Relaxed structures from a DFT study of Ta on Si's site in Si3N4 (P31c)

They can include metastable forms and reference structures, such as a clean host or a free molecule. Learned potentials proposed many of the starting structures, and made any amorphous part.

A periodic cell (N48Si35Ta, charge -1, atomic moments summing to 1.3 μB), relaxed in r2SCAN:
84
Lattice="3.8763 -6.7139 5.6197 -7.7525 0 5.6197 -3.8763 -6.7139 -5.6197" pbc="T T T"
N -3.884 -6.727 -3.975
N -2.68 -8.878 -2.66
N -6.326 -6.704 -2.583
N -2.63 -4.624 -2.586
N -1.603 -11.162 -1.34
N -5.083 -9.307 -1.33
N -8.804 -6.422 -1.293
N -1.052 -6.412 -1.25
N -1.179 -2.612 -1.286
Si -3.566 -8.471 -1.237
N -5.509 -4.482 -1.218
N -3.863 -6.769 -1.147
Si -5.5 -6.192 -1.128
Si -2.58 -5.603 -1.135
Si -1.318 -10.05 -0.042
Si -6.173 -9.596 -0.022
N -2.656 -9.045 0.025
Si -8.026 -7.283 -0.011
Si -0.216 -7.276 0.022
Si -5.264 -3.224 -0.03
Si -2.333 -2.871 -0.019
N -6.411 -6.763 0.206
N -2.695 -4.545 0.215
N -1.151 -10.837 1.533
N -5.49 -9.008 1.511
N -8.815 -7.013 1.525
N -0.953 -7.015 1.533
N -1.694 -2.312 1.51
Si 0.317 -11.742 1.645
Si -10.329 -7.851 1.616
N -4.162 -6.447 1.628
Si -3.631 -4.891 1.646
N -5.038 -3.912 1.551
Si -1.64 -0.58 1.64
Ta -2.817 -7.927 1.67
Si -5.608 -7.247 1.653
N -3.85 -11.186 2.533
N -7.761 -4.48 2.509
N 0.006 -4.481 2.508
Si -4.089 -12.874 2.816
Si -5.206 -10.149 2.816
Si -8.027 -6.166 2.834
Si -0.206 -6.181 2.795
Si -6.196 -3.792 2.803
Si 1.584 -3.847 2.791
Si -9.117 -3.448 2.811
Si -1.355 -3.447 2.783
Si -2.25 -10.579 2.881
N -6.498 -11.305 3.01
N 1.436 -6.713 3.029
N -2.643 -4.574 3.019
N -6.426 -6.756 3.069
N -6.561 -2.12 3.06
N -2.423 -8.972 3.356
N -5.039 -9.342 4.349
N -1.013 -6.37 4.344
N -5.571 -4.42 4.316
Si -6.445 -12.302 4.438
N -3.86 -6.728 4.429
Si -5.508 -6.162 4.422
Si 2.259 -6.156 4.437
Si -2.558 -5.584 4.427
Si -3.55 -8.446 4.495
Si -7.456 -1.707 4.459
N -7.743 -8.969 5.3
N -0.016 -8.917 5.284
N -3.892 -2.257 5.323
Si -6.181 -9.609 5.62
Si -0.226 -7.239 5.614
Si -5.239 -3.301 5.601
N -6.544 -11.303 5.834
N -6.302 -6.754 5.819
N 1.424 -6.722 5.835
N -2.66 -4.572 5.825
N -6.511 -2.132 5.82
N -2.686 -8.829 5.923
N -5.037 -4.114 7.127
N -5.568 -9.038 7.154
N -1.025 -7.008 7.158
Si -3.557 -5.012 7.246
Si -2.557 -7.828 7.297
Si -5.506 -7.299 7.254
N -3.874 -6.707 7.274
N -3.869 -6.726 10.087

A periodic cell (N48Si35Ta, charge -3), relaxed in r2SCAN:
84
Lattice="3.8763 -6.7139 5.6197 -7.7525 0 5.6197 -3.8763 -6.7139 -5.6197" pbc="T T T"
N -3.881 -6.734 -3.971
N -2.668 -8.863 -2.634
N -6.357 -6.802 -2.576
N -2.634 -4.626 -2.591
N -1.633 -11.126 -1.329
N -5.055 -9.331 -1.318
N -8.817 -6.448 -1.274
N -1.04 -6.412 -1.255
N -5.561 -4.503 -1.332
N -1.164 -2.619 -1.271
Si -3.554 -8.441 -1.199
N -3.886 -6.75 -1.187
Si -5.525 -6.181 -1.169
Si -2.584 -5.613 -1.147
Si -1.345 -10.004 -0.032
Si -6.195 -9.597 -0.036
Si -8.008 -7.28 -0.004
Si -0.226 -7.275 0.046
Si -2.321 -2.887 0
N -2.616 -8.897 0.091
N -6.394 -6.748 0.206
N -2.671 -4.564 0.203
N -5.064 -3.963 1.438
N -1.154 -10.857 1.479
N -5.59 -9.006 1.472
N -8.795 -7.029 1.539
N -1.65 -2.323 1.508
Si 0.302 -11.745 1.639
Si -10.321 -7.849 1.626
Si -5.553 -7.27 1.638
N -0.927 -7.018 1.567
N -4.04 -6.58 1.592
Si -3.656 -4.943 1.597
Si -1.634 -0.594 1.646
Ta -2.734 -8.129 2.007
N -3.877 -11.296 2.516
N -7.766 -4.475 2.501
N 0.018 -4.464 2.486
Si -6.174 -3.79 2.726
Si -4.112 -12.942 2.827
Si -2.348 -10.479 2.757
Si -5.022 -10.025 2.801
Si -7.997 -6.164 2.834
Si -0.192 -6.159 2.805
Si 1.59 -3.827 2.784
Si -1.353 -3.455 2.783
Si -9.119 -3.447 2.824
N -6.455 -11.264 3.009
N -6.382 -6.729 3.046
N 1.453 -6.678 3.039
N -2.653 -4.579 2.989
N -6.558 -2.119 3.047
N -1.928 -8.895 3.687
N -5.579 -4.398 4.29
Si -6.428 -12.267 4.414
N -5.058 -9.398 4.436
Si -3.588 -8.457 4.368
N -3.856 -6.686 4.447
N -0.969 -6.293 4.375
Si -5.493 -6.14 4.422
Si -2.555 -5.572 4.42
Si -7.445 -1.696 4.449
Si 2.27 -6.128 4.451
Si -1.464 -9.817 5.32
N -7.743 -8.961 5.311
N 0.034 -8.896 5.341
N -3.903 -2.246 5.271
Si -0.208 -7.225 5.626
Si -5.237 -3.292 5.581
Si -6.196 -9.631 5.661
N -6.305 -6.735 5.817
N 1.443 -6.706 5.848
N -2.678 -4.561 5.81
N -6.513 -2.126 5.825
N -6.536 -11.323 5.852
N -2.79 -8.834 5.925
N -5.023 -4.085 7.124
N -5.609 -9.022 7.197
N -1.045 -7.041 7.151
Si -2.591 -7.84 7.259
Si -5.504 -7.278 7.255
N -3.879 -6.68 7.284
Si -3.52 -4.981 7.272
N -3.861 -6.707 10.084

A periodic cell (N48Si35Ta, charge -3, atomic moments summing to 1.3 μB), relaxed in r2SCAN:
84
Lattice="3.8763 -6.7139 5.6197 -7.7525 0 5.6197 -3.8763 -6.7139 -5.6197" pbc="T T T"
N -3.873 -6.755 -3.979
N -2.651 -8.863 -2.615
N -6.345 -6.757 -2.594
N -2.627 -4.638 -2.597
N -1.619 -11.126 -1.32
N -5.095 -9.311 -1.331
N -8.795 -6.411 -1.289
N -1.035 -6.418 -1.269
N -5.468 -4.568 -1.265
N -1.169 -2.615 -1.276
Si -3.565 -8.478 -1.182
N -3.861 -6.787 -1.192
Si -5.496 -6.241 -1.151
Si -2.582 -5.624 -1.149
Si -1.383 -10.012 0.004
Si -6.234 -9.587 -0.046
Si -8.01 -7.279 -0.023
Si -0.222 -7.262 0.034
Si -2.329 -2.889 -0.006
N -2.712 -8.989 0.141
N -6.394 -6.771 0.201
N -2.674 -4.567 0.196
N -5.067 -3.961 1.446
N -1.138 -10.924 1.483
N -5.717 -9.011 1.479
N -8.796 -7.031 1.524
N -0.931 -6.953 1.536
N -1.667 -2.319 1.503
Si 0.334 -11.779 1.624
Si -10.315 -7.864 1.632
Si -5.538 -7.292 1.636
N -4.025 -6.596 1.569
Si -3.661 -4.966 1.59
Si -1.636 -0.589 1.634
Ta -2.629 -8.114 2.066
N -3.804 -11.19 2.545
N -7.77 -4.471 2.49
N 0.017 -4.442 2.512
Si -6.182 -3.784 2.731
Si -4.096 -12.861 2.814
Si -2.19 -10.591 2.846
Si -5.008 -9.938 2.794
Si -7.993 -6.165 2.817
Si -0.192 -6.133 2.796
Si 1.601 -3.823 2.797
Si -9.122 -3.447 2.821
Si -1.372 -3.445 2.782
N -6.418 -11.266 2.991
N -6.376 -6.716 3.035
N 1.448 -6.665 3.03
N -2.66 -4.582 2.979
N -6.559 -2.109 3.037
N -1.954 -9.051 3.662
N -1.006 -6.34 4.343
N -5.604 -4.391 4.291
Si -6.417 -12.254 4.399
N -5.092 -9.36 4.449
Si -3.619 -8.432 4.352
Si -5.507 -6.127 4.42
Si 2.276 -6.125 4.444
Si -2.577 -5.567 4.413
Si -7.447 -1.691 4.446
N -3.884 -6.659 4.482
N -3.936 -2.242 5.224
N 0.019 -8.9 5.339
Si -1.46 -9.854 5.376
N -7.78 -8.962 5.355
Si -0.218 -7.226 5.619
Si -5.252 -3.29 5.578
Si -6.219 -9.621 5.672
N -6.525 -11.321 5.844
N -6.309 -6.737 5.812
N 1.437 -6.709 5.832
N -2.681 -4.555 5.796
N -6.529 -2.133 5.829
N -2.764 -8.795 5.899
N -1.039 -6.986 7.146
N -5.021 -4.077 7.124
N -5.615 -9.016 7.202
Si -5.502 -7.271 7.25
Si -2.584 -7.813 7.257
N -3.88 -6.667 7.289
Si -3.51 -4.967 7.268
N -3.854 -6.7 10.08

A periodic cell (N48Si35Ta, charge -2, atomic moments summing to 0.7 μB), relaxed in r2SCAN:
84
Lattice="3.8763 -6.7139 5.6197 -7.7525 0 5.6197 -3.8763 -6.7139 -5.6197" pbc="T T T"
N -3.876 -6.738 -3.972
N -2.658 -8.879 -2.642
N -6.336 -6.743 -2.583
N -2.622 -4.634 -2.591
N -1.617 -11.14 -1.337
N -5.072 -9.319 -1.337
N -8.794 -6.409 -1.281
N -1.165 -2.609 -1.28
Si -3.557 -8.474 -1.225
N -3.857 -6.783 -1.172
N -1.042 -6.417 -1.243
N -5.462 -4.543 -1.247
Si -5.494 -6.225 -1.137
Si -2.58 -5.611 -1.139
Si -1.334 -10.038 -0.026
Si -6.192 -9.587 -0.044
Si -8.012 -7.272 -0.005
Si -0.23 -7.281 0.049
Si -2.325 -2.872 -0.015
N -2.673 -9.008 0.089
N -6.39 -6.768 0.216
N -2.67 -4.549 0.203
N -1.144 -10.875 1.503
N -5.537 -9.008 1.471
N -8.802 -7.02 1.536
N -5.066 -3.925 1.467
N -1.668 -2.312 1.503
Si 0.327 -11.758 1.638
Si -10.319 -7.854 1.622
N -0.969 -7.043 1.579
N -4.087 -6.509 1.585
Si -3.652 -4.894 1.604
Si -1.634 -0.584 1.639
Si -5.574 -7.269 1.669
Ta -2.824 -8.063 1.876
N -7.765 -4.477 2.504
N 0.008 -4.478 2.487
N -3.815 -11.177 2.56
Si -4.086 -12.864 2.823
Si -5.125 -10.061 2.817
Si -8.008 -6.165 2.839
Si -0.204 -6.174 2.812
Si -6.187 -3.779 2.751
Si 1.587 -3.847 2.781
Si -1.358 -3.451 2.77
Si -9.115 -3.445 2.82
Si -2.201 -10.588 2.874
N -6.453 -11.277 2.996
N 1.445 -6.691 3.035
N -2.66 -4.564 2.996
N -6.56 -2.107 3.035
N -6.399 -6.74 3.07
N -2.047 -9.03 3.566
Si -3.574 -8.44 4.319
N -5.581 -4.396 4.297
Si -6.428 -12.274 4.421
N -5.052 -9.379 4.409
N -3.866 -6.675 4.448
N -1.006 -6.334 4.359
Si -5.505 -6.138 4.436
Si 2.269 -6.14 4.444
Si -2.568 -5.564 4.421
Si -7.445 -1.693 4.444
N -7.753 -8.968 5.325
N 0.019 -8.888 5.312
N -3.902 -2.24 5.284
Si -1.438 -9.851 5.412
Si -6.186 -9.618 5.65
Si -0.217 -7.219 5.625
Si -5.238 -3.288 5.584
N -6.54 -11.31 5.841
N -6.321 -6.733 5.835
N 1.436 -6.699 5.843
N -2.666 -4.553 5.812
N -6.511 -2.123 5.818
N -2.737 -8.784 5.88
N -5.028 -4.096 7.118
N -5.592 -9.026 7.182
N -1.031 -6.982 7.156
Si -2.573 -7.817 7.254
Si -5.5 -7.285 7.258
N -3.878 -6.678 7.283
Si -3.532 -4.987 7.251
N -3.858 -6.707 10.08

A periodic cell (N48Si35Ta, atomic moments summing to 0.7 μB), relaxed in r2SCAN:
84
Lattice="3.8763 -6.7139 5.6197 -7.7525 0 5.6197 -3.8763 -6.7139 -5.6197" pbc="T T T"
N -3.886 -6.716 -3.979
N -2.659 -8.85 -2.646
N -6.328 -6.69 -2.598
N -2.633 -4.611 -2.589
N -1.638 -11.13 -1.312
N -5.059 -9.317 -1.31
N -8.797 -6.416 -1.298
N -1.032 -6.4 -1.265
N -1.172 -2.619 -1.276
Si -3.569 -8.427 -1.249
N -3.875 -6.735 -1.168
Si -5.509 -6.17 -1.152
Si -2.57 -5.597 -1.157
N -5.537 -4.452 -1.232
Si -1.333 -10.014 -0.033
Si -6.177 -9.602 -0.015
Si -8.014 -7.278 -0.021
Si -0.142 -7.269 -0.043
Si -5.245 -3.26 0.003
Si -2.326 -2.89 -0.01
N -2.633 -8.906 0.066
N -6.391 -6.75 0.196
N -2.692 -4.576 0.22
N -1.161 -10.795 1.541
N -5.548 -9.023 1.529
N -8.802 -7.001 1.515
N -0.792 -6.995 1.513
N -1.704 -2.314 1.519
Si 0.308 -11.729 1.646
Si -10.32 -7.832 1.613
Si -5.626 -7.283 1.639
N -4.1 -6.58 1.633
Si -3.614 -4.956 1.647
N -5.042 -4.001 1.555
Si -1.637 -0.581 1.635
Ta -2.571 -7.818 1.719
N -3.876 -11.189 2.508
N -7.761 -4.465 2.501
N 0.02 -4.448 2.505
Si -4.095 -12.878 2.805
Si -5.229 -10.154 2.82
Si -8.012 -6.149 2.812
Si -0.138 -6.128 2.814
Si -6.194 -3.801 2.813
Si 1.599 -3.817 2.793
Si -9.116 -3.44 2.814
Si -1.357 -3.443 2.791
Si -2.289 -10.596 2.864
N -6.508 -11.309 3.022
N 1.479 -6.681 3.028
N -2.635 -4.6 3.017
N -6.397 -6.721 3.052
N -6.547 -2.124 3.061
N -2.591 -8.969 3.29
N -1.001 -6.394 4.32
N -5.556 -4.411 4.323
Si -6.44 -12.304 4.446
N -5.05 -9.344 4.359
N -3.846 -6.735 4.425
Si -5.482 -6.143 4.413
Si -2.54 -5.593 4.436
Si 2.275 -6.136 4.452
Si -7.451 -1.706 4.463
Si -3.585 -8.449 4.563
N -7.742 -8.965 5.275
N -0.016 -8.943 5.285
N -3.884 -2.25 5.306
Si -6.189 -9.615 5.629
Si -0.214 -7.257 5.608
Si -5.23 -3.288 5.606
N -6.55 -11.301 5.84
N -6.254 -6.757 5.8
N 1.427 -6.728 5.829
N -2.65 -4.582 5.825
N -6.506 -2.125 5.827
N -2.66 -8.849 5.926
N -1.017 -7.018 7.145
N -5.024 -4.104 7.133
N -5.573 -9.031 7.157
Si -3.55 -5.013 7.249
Si -2.543 -7.832 7.303
Si -5.483 -7.296 7.253
N -3.854 -6.711 7.267
N -3.863 -6.722 10.088

A periodic cell (N48Si35Ta, charge -5), relaxed in r2SCAN:
84
Lattice="3.8763 -6.7139 5.6197 -7.7525 0 5.6197 -3.8763 -6.7139 -5.6197" pbc="T T T"
N -3.865 -6.762 -3.963
N -2.67 -8.872 -2.621
N -6.374 -6.826 -2.577
N -2.658 -4.633 -2.607
N -1.647 -11.132 -1.33
N -5.072 -9.327 -1.304
N -8.822 -6.476 -1.272
N -1.074 -6.42 -1.282
N -5.584 -4.559 -1.314
N -1.171 -2.644 -1.28
Si -3.552 -8.462 -1.153
N -3.902 -6.769 -1.179
Si -5.544 -6.224 -1.16
Si -2.615 -5.62 -1.153
Si -1.397 -10.006 -0.01
Si -6.195 -9.623 0.001
Si -8.009 -7.301 -0.006
Si -0.286 -7.288 0.042
Si -2.301 -2.907 0.026
N -2.647 -8.906 0.137
N -6.405 -6.763 0.221
N -2.688 -4.578 0.203
N -1.15 -11.001 1.401
N -5.083 -3.974 1.423
N -5.643 -8.994 1.494
N -8.81 -7.044 1.529
N -0.953 -6.922 1.528
N -1.609 -2.331 1.516
Si 0.333 -11.782 1.587
Si -10.324 -7.879 1.63
Si -5.526 -7.266 1.646
Si -3.68 -4.985 1.61
N -4.005 -6.617 1.663
Si -1.628 -0.598 1.653
Ta -2.503 -8.182 2.282
N -3.838 -11.305 2.495
N -7.806 -4.473 2.46
N 0.014 -4.456 2.509
Si -2.241 -10.534 2.724
Si -4.63 -9.773 2.726
Si -6.209 -3.786 2.686
Si -4.136 -12.923 2.831
Si -8.023 -6.164 2.812
Si -0.207 -6.151 2.805
Si 1.591 -3.832 2.786
Si -1.361 -3.455 2.809
Si -9.153 -3.445 2.798
N -6.506 -11.344 3.011
N -6.41 -6.695 3.037
N 1.435 -6.691 3.039
N -2.669 -4.561 2.986
N -6.597 -2.119 3
N -1.508 -9.05 3.597
N -5.691 -4.342 4.28
Si -6.439 -12.281 4.378
N -5.056 -9.277 4.39
Si -3.633 -8.199 4.384
N -0.938 -6.259 4.406
Si 2.265 -6.132 4.45
Si -2.591 -5.615 4.38
Si -7.456 -1.707 4.433
Si -5.61 -6.063 4.456
N -4.025 -6.505 4.656
Si -1.411 -9.81 5.247
N -7.775 -8.979 5.33
N -3.908 -2.264 5.27
N 0.075 -8.885 5.453
Si -6.195 -9.626 5.589
Si -5.249 -3.295 5.578
Si -0.204 -7.21 5.653
N -6.482 -11.33 5.827
N -2.716 -8.75 5.813
N -6.391 -6.729 5.823
N -2.662 -4.58 5.802
N -6.519 -2.129 5.813
N 1.453 -6.714 5.856
N -5.045 -4.106 7.106
N -5.63 -9.026 7.163
Si -2.604 -7.828 7.222
Si -5.539 -7.279 7.234
N -1.06 -7.029 7.162
N -3.914 -6.707 7.289
Si -3.512 -4.998 7.271
N -3.877 -6.733 10.112

A periodic cell (N48Si35Ta, charge -4, atomic moments summing to 0.6 μB), relaxed in r2SCAN:
84
Lattice="3.8763 -6.7139 5.6197 -7.7525 0 5.6197 -3.8763 -6.7139 -5.6197" pbc="T T T"
N -3.858 -6.775 -3.974
N -2.651 -8.855 -2.61
N -6.358 -6.792 -2.597
N -2.638 -4.637 -2.605
N -5.575 -4.467 -1.381
N -1.627 -11.123 -1.336
N -5.079 -9.317 -1.322
N -8.808 -6.445 -1.294
N -1.043 -6.425 -1.268
N -1.168 -2.625 -1.269
Si -3.565 -8.445 -1.172
N -3.896 -6.744 -1.199
Si -5.53 -6.155 -1.192
Si -2.586 -5.62 -1.154
Si -1.387 -10.008 -0.005
Si -6.211 -9.589 -0.03
Si -7.997 -7.272 -0.021
Si -2.323 -2.895 0.007
N -2.677 -8.943 0.123
Si -0.236 -7.268 0.055
N -6.391 -6.721 0.188
N -2.671 -4.571 0.194
N -1.151 -11.032 1.389
N -5.065 -3.985 1.432
N -5.675 -8.991 1.479
N -8.785 -7.036 1.527
N -1.651 -2.326 1.508
Si 0.336 -11.798 1.603
Si -10.302 -7.873 1.635
Si -5.527 -7.265 1.618
N -0.923 -6.942 1.551
N -4.008 -6.612 1.587
Si -3.656 -4.984 1.59
Si -1.625 -0.597 1.636
Ta -2.603 -8.204 2.172
N -3.893 -11.319 2.43
N -7.773 -4.475 2.502
N 0.025 -4.433 2.486
Si -2.325 -10.57 2.642
Si -6.177 -3.793 2.719
Si -4.127 -12.946 2.796
Si -4.903 -9.925 2.78
Si -7.99 -6.168 2.825
Si -0.184 -6.122 2.8
Si 1.6 -3.815 2.792
Si -9.128 -3.45 2.821
Si -1.362 -3.448 2.789
N -6.447 -11.269 3.007
N -6.371 -6.709 3.031
N 1.454 -6.666 3.035
N -2.653 -4.582 2.984
N -6.552 -2.122 3.066
N -1.893 -8.734 3.846
N -5.59 -4.392 4.289
Si -6.418 -12.259 4.392
N -5.096 -9.355 4.441
Si -3.613 -8.428 4.428
N -0.939 -6.231 4.389
Si -5.501 -6.13 4.423
Si -2.556 -5.563 4.423
N -3.874 -6.659 4.496
Si 2.278 -6.119 4.45
Si -7.447 -1.699 4.46
N -3.914 -2.237 5.243
Si -1.487 -9.797 5.32
N -7.775 -8.967 5.36
N 0.036 -8.903 5.362
Si -0.205 -7.225 5.612
Si -5.234 -3.292 5.577
Si -6.217 -9.632 5.665
N -6.487 -11.335 5.846
N -6.312 -6.739 5.81
N 1.45 -6.727 5.834
N -2.69 -4.552 5.808
N -6.516 -2.141 5.834
N -2.86 -8.898 5.991
N -1.06 -7.066 7.133
N -5.021 -4.078 7.123
N -5.628 -9.019 7.206
Si -2.609 -7.853 7.27
Si -5.511 -7.275 7.253
N -3.885 -6.681 7.294
Si -3.51 -4.973 7.284
N -3.855 -6.709 10.09

A periodic cell (N48Si35Ta, charge -4, atomic moments summing to 0.6 μB), relaxed in r2SCAN:
84
Lattice="3.8763 -6.7139 5.6197 -7.7525 0 5.6197 -3.8763 -6.7139 -5.6197" pbc="T T T"
N -3.953 -6.691 -4.022
N -2.906 -8.795 -2.718
N -6.435 -6.705 -2.585
N -2.619 -4.646 -2.605
N -5.106 -9.354 -1.267
N -1.045 -6.395 -1.263
N -1.181 -2.698 -1.277
Si -3.612 -8.427 -1.191
N -3.946 -6.703 -1.189
N -8.825 -6.398 -1.223
Si -5.587 -6.153 -1.197
Si -2.603 -5.614 -1.175
N -5.623 -4.416 -1.243
Ta -1.186 -10.392 -0.537
Si -6.246 -9.644 0.008
Si -8.024 -7.261 -0.01
Si -0.2 -7.256 0.006
Si -5.276 -3.306 0.004
Si -2.344 -2.897 0
N -2.662 -8.813 0.138
N -6.363 -6.752 0.234
N -2.702 -4.603 0.219
N -5.601 -9.058 1.54
N -8.824 -7.055 1.546
N -1.037 -7.03 1.526
N -5.058 -4.121 1.527
Si 0.289 -11.718 1.612
N -1.054 -10.735 1.625
Si -2.551 -7.892 1.555
Si -10.406 -7.817 1.568
Si -5.526 -7.32 1.64
N -3.894 -6.747 1.642
Si -3.584 -5.05 1.645
N -1.761 -2.349 1.552
Si -1.716 -0.595 1.673
N -3.687 -11.147 2.39
N -7.772 -4.514 2.465
N -0.091 -4.503 2.468
Si -5.073 -10.212 2.735
Si -4.303 -12.748 2.789
N -5.933 -11.709 2.75
Si -2.185 -10.497 2.798
Si -8.012 -6.199 2.813
Si -0.236 -6.176 2.828
Si -6.211 -3.847 2.784
Si -9.122 -3.47 2.792
Si -1.398 -3.467 2.82
Si 1.495 -3.79 2.864
N -2.631 -8.817 3.017
N -6.349 -6.708 3.031
N -2.69 -4.628 3.046
N -6.589 -2.178 2.989
N 1.386 -6.722 3.062
N -7.945 -11.188 3.572
Si -6.603 -12.241 4.335
N -4.97 -9.411 4.301
N -5.591 -4.403 4.299
Si -3.554 -8.426 4.418
N -1.072 -6.424 4.362
Si -7.474 -1.74 4.424
N -3.909 -6.735 4.455
Si -5.528 -6.131 4.468
Si -2.606 -5.589 4.507
Si 2.238 -6.073 4.555
N -7.563 -8.815 5.201
N -0.057 -9.02 5.257
N -3.919 -2.238 5.316
Si -6.132 -9.592 5.602
Si -0.261 -7.333 5.617
Si -5.273 -3.287 5.606
N -6.515 -11.275 5.838
N -2.666 -8.843 5.83
N 1.371 -6.929 5.834
N -6.538 -2.123 5.788
N -6.332 -6.638 5.883
N -2.794 -4.577 5.864
N -5.532 -9.022 7.15
N -1.041 -7.114 7.136
N -5.197 -4.102 7.071
Si -2.608 -7.825 7.251
Si -5.522 -7.261 7.298
N -3.903 -6.7 7.283
Si -3.68 -4.933 7.521
N -3.903 -6.825 10.074

A periodic cell (N48Si35Ta, charge -5), relaxed in r2SCAN:
84
Lattice="3.8763 -6.7139 5.6197 -7.7525 0 5.6197 -3.8763 -6.7139 -5.6197" pbc="T T T"
N -3.971 -6.69 -4.024
N -2.975 -8.786 -2.739
N -6.438 -6.706 -2.586
N -2.627 -4.673 -2.647
N -5.11 -9.354 -1.262
N -1.053 -6.394 -1.266
N -1.185 -2.721 -1.288
Si -3.611 -8.425 -1.185
N -3.958 -6.699 -1.186
N -8.824 -6.408 -1.231
Si -5.593 -6.151 -1.197
Si -2.615 -5.61 -1.204
N -5.643 -4.416 -1.225
Ta -1.158 -10.448 -0.526
Si -6.247 -9.648 0.007
Si -8.03 -7.268 -0.012
Si -0.203 -7.262 0.004
Si -5.282 -3.306 0.013
Si -2.349 -2.896 -0.006
N -2.67 -8.799 0.146
N -6.37 -6.754 0.235
N -2.711 -4.603 0.204
Si 0.227 -11.705 1.525
N -5.604 -9.055 1.539
N -8.832 -7.069 1.543
N -1.036 -7.02 1.527
N -5.055 -4.12 1.534
Si -2.549 -7.886 1.554
Si -10.429 -7.814 1.564
Si -5.527 -7.316 1.641
N -3.898 -6.739 1.646
Si -3.576 -5.047 1.639
N -1.767 -2.363 1.55
N -1.011 -10.608 1.692
Si -1.719 -0.609 1.673
N -3.672 -11.139 2.398
N -7.772 -4.522 2.458
N -0.059 -4.502 2.48
Si -5.062 -10.204 2.735
Si -4.3 -12.741 2.787
N -5.927 -11.695 2.751
Si -2.177 -10.465 2.819
Si -8.024 -6.203 2.81
Si -0.211 -6.175 2.832
Si -6.214 -3.856 2.785
Si -9.141 -3.491 2.772
Si -1.365 -3.47 2.819
Si 1.537 -3.754 2.924
N -2.644 -8.794 3.027
N -6.353 -6.704 3.031
N -2.675 -4.627 3.038
N -6.583 -2.189 2.986
N 1.386 -6.764 3.069
N -7.952 -11.253 3.583
Si -6.612 -12.253 4.339
N -4.964 -9.398 4.293
N -5.595 -4.402 4.305
Si -3.558 -8.412 4.423
N -1.073 -6.43 4.36
Si -7.479 -1.76 4.418
N -3.912 -6.724 4.458
Si -5.534 -6.129 4.474
Si -2.599 -5.587 4.5
Si 2.249 -6.047 4.588
N -7.547 -8.803 5.175
N -0.067 -9.023 5.258
N -3.92 -2.242 5.311
Si -6.129 -9.586 5.591
Si -0.261 -7.332 5.614
Si -5.273 -3.289 5.618
N -6.457 -11.268 5.826
N -2.669 -8.839 5.834
N 1.37 -6.955 5.837
N -6.543 -2.134 5.787
N -6.333 -6.629 5.889
N -2.786 -4.58 5.859
N -5.517 -9.024 7.139
N -1.043 -7.109 7.135
N -5.175 -4.084 7.088
Si -2.608 -7.826 7.257
Si -5.525 -7.268 7.305
N -3.901 -6.703 7.28
Si -3.678 -4.939 7.527
N -3.897 -6.855 10.068

A periodic cell (N48Si35Ta, charge -5, atomic moments summing to 1.2 μB), relaxed in r2SCAN:
84
Lattice="3.8763 -6.7139 5.6197 -7.7525 0 5.6197 -3.8763 -6.7139 -5.6197" pbc="T T T"
N -3.948 -6.69 -4.042
N -2.92 -8.791 -2.731
N -6.428 -6.707 -2.6
N -2.626 -4.65 -2.608
N -5.11 -9.351 -1.266
N -1.052 -6.401 -1.259
N -1.181 -2.692 -1.29
Si -3.594 -8.451 -1.178
N -3.949 -6.709 -1.202
N -8.809 -6.411 -1.234
Si -5.582 -6.157 -1.207
Si -2.612 -5.619 -1.179
N -5.629 -4.418 -1.236
Ta -1.35 -10.409 -0.553
Si -6.245 -9.649 0.011
Si -8.019 -7.266 -0.013
Si -0.227 -7.293 0.013
Si -5.282 -3.303 0.004
Si -2.345 -2.892 -0.009
N -2.658 -8.714 0.173
N -6.358 -6.759 0.229
N -2.707 -4.599 0.219
N -5.595 -9.059 1.539
N -8.82 -7.063 1.545
N -1.03 -7.014 1.549
N -5.06 -4.107 1.531
N -1.765 -2.349 1.547
Si 0.292 -11.711 1.577
N -1.052 -10.737 1.625
Si -10.406 -7.817 1.557
Si -2.552 -7.847 1.588
Si -5.526 -7.32 1.642
N -3.908 -6.72 1.673
Si -3.588 -5.034 1.652
Si -1.706 -0.591 1.657
N -3.667 -11.14 2.394
N -0.101 -4.498 2.441
N -7.773 -4.517 2.469
N -5.878 -11.762 2.702
Si -5.075 -10.23 2.73
Si -4.293 -12.751 2.773
Si -2.169 -10.484 2.798
Si -8.021 -6.201 2.817
Si -0.222 -6.166 2.833
Si -6.215 -3.848 2.789
Si -9.132 -3.475 2.775
Si -1.4 -3.462 2.822
Si 1.474 -3.799 2.882
N -2.627 -8.804 3.031
N -6.358 -6.711 3.031
N -6.587 -2.179 2.986
N 1.393 -6.731 3.059
N -2.697 -4.615 3.056
N -7.817 -11.117 3.63
Si -6.579 -12.206 4.335
N -4.989 -9.411 4.292
N -5.596 -4.409 4.305
Si -3.571 -8.432 4.423
N -1.07 -6.415 4.362
Si -7.471 -1.729 4.417
N -3.915 -6.737 4.464
Si -5.539 -6.14 4.473
Si 2.254 -6.04 4.534
Si -2.611 -5.586 4.515
N -0.06 -9.025 5.238
N -7.626 -8.86 5.217
N -3.921 -2.246 5.324
Si -6.174 -9.619 5.587
Si -0.249 -7.335 5.603
Si -5.267 -3.304 5.625
N -2.674 -8.845 5.833
N 1.386 -6.94 5.808
N -6.537 -2.135 5.781
N -6.408 -11.309 5.878
N -6.349 -6.663 5.876
N -2.799 -4.575 5.866
N -5.544 -9.024 7.135
N -1.024 -7.139 7.125
N -5.196 -4.117 7.094
Si -2.606 -7.82 7.25
Si -5.525 -7.27 7.289
N -3.905 -6.696 7.287
Si -3.671 -4.921 7.577
N -3.892 -6.81 10.062
